Zr2Pt2Ga (C2/c)

The starting structure is a calculated one from the Alexandria database (agm002276050).

Method
The geometry is from r2SCAN (our DFT code, 500 eV cutoff) under symmetry constraints. Single-point runs followed with the hybrid HSE06 (our DFT code). Values from PBEsol (our DFT code) follow a separate relaxation.

Computing times, on virtual CPUs of a shared AMD EPYC server
Method | k-points | One run
r2SCAN (our DFT code) | 6×6×5 | 88 s on 1 CPU
r2SCAN (VASP) | 6×6×5 | not given
PBEsol (our DFT code) | 6×6×5 | 53 s on 1 CPU
r2SCAN+SOC (our DFT code) | 6×6×5 | 2 min on 2 CPUs
MS-PBEl (VASP) | 6×6×5 | not given
HSE06 (our DFT code) | 6×6×5 | 2.4 min on 6 CPUs
HSEsol (our DFT code) | 6×6×5 | 2.2 min on 6 CPUs
One run is the wall time to compute the 10-atom cell from scratch, at fixed geometry with those k-points, plus any analysis of its bands, orbitals and charges, which differs between methods.

HSE06 tends to make a metal's bands too wide and its moments too large, so a GGA is often nearer to measurement. The density of states is a broadened average over interpolated bands, and can be 20% or more from the value at the Fermi level itself.

Properties
Property | Method and value
Formation energy (eV/atom) | r2SCAN gives −1.025, PBEsol gives −0.964
Volume per atom (Å³) | r2SCAN gives 17.96, PBEsol gives 17.56
Bulk modulus (GPa) | PBEsol gives 173
Density of states at E_F (states/eV per atom) | r2SCAN gives 0.74, HSE06 gives 0.64, PBEsol gives 0.77
Shear modulus (GPa) | PBEsol gives 51
Debye temperature from elasticity (K) | PBEsol gives 264

It has no band gap in r2SCAN. It has none in HSE06 or HSEsol either.

Stability
At 0 K, PBEsol finds no imaginary vibration at the zone centre.

Structure
The crystal is monoclinic (C2/c). Its primitive cell in POSCAR format:
Zr2Pt2Ga
1.0
4.693 -2.8278 0.005
4.693 2.8278 0.005
-2.1953 0 6.7652
Ga Zr Pt
2 4 4
Direct
0.2687 0.7313 0.25
0.7313 0.2687 0.75
0.0418 0.2796 0.1502
0.9582 0.7204 0.8498
0.7204 0.9582 0.3498
0.2796 0.0418 0.6502
0.7445 0.5021 0.4805
0.2555 0.4979 0.5195
0.4979 0.2555 0.0195
0.5021 0.7445 0.9805